Relaxed structures: Rh3Co3Al2

In Rh3Co3Al2, a fraction x of the Rh atoms was replaced by Ag. Every composition used one cell of 16 atoms with 6 of these sites, and the atoms and the lattice relaxed.

Rh3Co3Al2 (Pm), spin-polarized, relaxed in PBEsol:
{"group": "Pm", "cell": {"a": 5.048, "b": 3.948, "c": 5.103, "beta": 103.34}, "sites": [["Al", "1a", 0.3601, 0, 0.6413], ["Al", "1b", 0.6351, 0.5, 0.3536], ["Co", "1a", 0.3784, 0, 0.1321], ["Co", "1a", 0.8992, 0, 0.1052], ["Co", "1b", 0.1134, 0.5, 0.905], ["Rh", "1a", 0.8574, 0, 0.6093], ["Rh", "1b", 0.1451, 0.5, 0.3893], ["Rh", "1b", 0.6112, 0.5, 0.864]]}

AgRh5Co6Al4 (Cm), spin-polarized, relaxed in r2SCAN (doubtful: it relaxed to a cell whose proportions differ from the given one's by over 8%):
{"group": "Cm", "cell": {"a": 10.226, "b": 8.122, "c": 6.231, "beta": 126.85}, "sites": [["Ag", "2a", 0.1241, 0.5, 0.6088], ["Al", "2a", 0.3814, 0, 0.6422], ["Al", "2a", 0.3918, 0.5, 0.6383], ["Al", "4b", 0.1156, 0.2423, 0.3579], ["Co", "2a", 0.3615, 0, 0.0987], ["Co", "2a", 0.3649, 0.5, 0.1091], ["Co", "4b", 0.1358, 0.2501, 0.8901], ["Co", "4b", 0.372, 0.2516, 0.8745], ["Rh", "2a", 0.1241, 0.5, 0.1358], ["Rh", "2a", 0.1251, 0, 0.1303], ["Rh", "2a", 0.1271, 0, 0.6159], ["Rh", "4b", 0.3766, 0.2492, 0.3879]]}

Ag3Rh3Co6Al4 (Cm), spin-polarized, relaxed in r2SCAN:
{"group": "Cm", "cell": {"a": 10.332, "b": 7.903, "c": 6.943, "beta": 130.92}, "sites": [["Ag", "2a", 0.3704, 0, 0.3915], ["Ag", "2a", 0.3738, 0.5, 0.4025], ["Ag", "2a", 0.378, 0.5, 0.8661], ["Al", "2a", 0.0867, 0.5, 0.3221], ["Al", "2a", 0.1062, 0, 0.3643], ["Al", "4b", 0.4106, 0.244, 0.6703], ["Co", "2a", 0.1478, 0.5, 0.9169], ["Co", "2a", 0.1505, 0, 0.9001], ["Co", "4b", 0.129, 0.2489, 0.1438], ["Co", "4b", 0.3437, 0.2487, 0.0882], ["Rh", "2a", 0.3729, 0, 0.8518], ["Rh", "4b", 0.1235, 0.2548, 0.5901]]}

Ag5RhCo6Al4 (Fmm2), spin-polarized, relaxed in r2SCAN (doubtful):
{"group": "Fmm2", "cell": {"a": 8.303, "b": 8.313, "c": 12.839}, "sites": [["Ag", "4a", 0, 0, 0.1181], ["Ag", "8b", 0.25, 0.25, 0.1185], ["Ag", "8d", 0.2467, 0, 0.7609], ["Al", "8c", 0, 0.2354, 0.7669], ["Al", "8d", 0.2374, 0, 0.4896], ["Co", "4a", 0, 0, 0.3797], ["Co", "4a", 0, 0, 0.8943], ["Co", "8b", 0.25, 0.25, 0.3871], ["Co", "8c", 0, 0.2442, 0.4739], ["Rh", "4a", 0, 0, 0.6142]]}

Ag3Co3Al2 (Pm), spin-polarized, relaxed in PBEsol:
{"group": "Pm", "cell": {"a": 3.917, "b": 3.915, "c": 7.134, "beta": 90.03}, "sites": [["Ag", "1a", 0.2502, 0, 0.484], ["Ag", "1b", 0.25, 0.5, 0.7698], ["Ag", "1b", 0.7501, 0.5, 0.484], ["Al", "1a", 0.7498, 0, 0.796], ["Al", "1b", 0.2502, 0.5, 0.2229], ["Co", "1a", 0.2495, 0, 0.0226], ["Co", "1a", 0.7499, 0, 0.1982], ["Co", "1b", 0.7502, 0.5, 0.0226]]}
